Sc7AlN8 (Fmm2)

This crystal was derived from In7AlN8 (Cm; itself made from InN by substitution) by replacing In by Sc.

The geometry is from r2SCAN (our DFT code, 500 eV cutoff) under symmetry constraints. Single-point runs followed with the hybrid HSE06 (our DFT code). Values from PBEsol (our DFT code) follow a separate relaxation.

Computing times, on virtual CPUs of a shared Intel Xeon (Granite Rapids) server
Method | k-points | One run
r2SCAN (our DFT code) | 5×5×5 | 1.8 min on 2 CPUs
r2SCAN (VASP) | 5×5×5 | not given
PBEsol (our DFT code) | 5×5×5 | 3.5 min on 1 CPU
HSE06 (our DFT code) | 3×3×3 | 7.6 min on 1 CPU
One run is the wall time to compute the 16-atom cell from scratch, at fixed geometry with those k-points, plus any analysis of its bands, orbitals and charges, which differs between methods.

The cell's proportions changed by 33% as it relaxed.

The crystal is orthorhombic (Fmm2). Its primitive cell in POSCAR format:
Sc7AlN8
1.0
-4.4661 3.6606 0.0008
-4.4661 -3.6606 0.0008
4.4673 0 6.3378
N Al Sc
8 1 7
Direct
0.8842 0.3528 0.677
0.4476 0.4476 0.8326
0.3528 0.8842 0.677
0.945 0.945 0.8326
0.3531 0.3531 0.1462
0.9469 0.4469 0.3338
0.8633 0.8633 0.1667
0.4469 0.9469 0.3338
0.1956 0.1956 0.8312
0.1155 0.6155 0.671
0.6978 0.6978 0.8357
0.6155 0.1155 0.671
0.6068 0.6068 0.1619
0.1931 0.7008 0.3339
0.1151 0.1151 0.1619
0.7008 0.1931 0.3339

At 0 K, the machine-learned potential MACE-MPA-0+D3(BJ) finds no imaginary vibration in a supercell of 64 atoms.

Property | r2SCAN | HSE06 | PBEsol
Band gap (eV) | 0.98 | 1.68 | 0.51
Formation energy (eV/atom) | −1.965 | n/a | −1.824
Volume per atom (Å³) | 12.95 | n/a | 12.74
Harmonic-mean electron mass (m_e) | 0.457 | n/a | 0.403

In r2SCAN the gap is indirect; the valence edge is mainly N p; the conduction edge is mainly Sc d. r2SCAN in our DFT code has no result, as its relaxation didn't settle in 14 steps.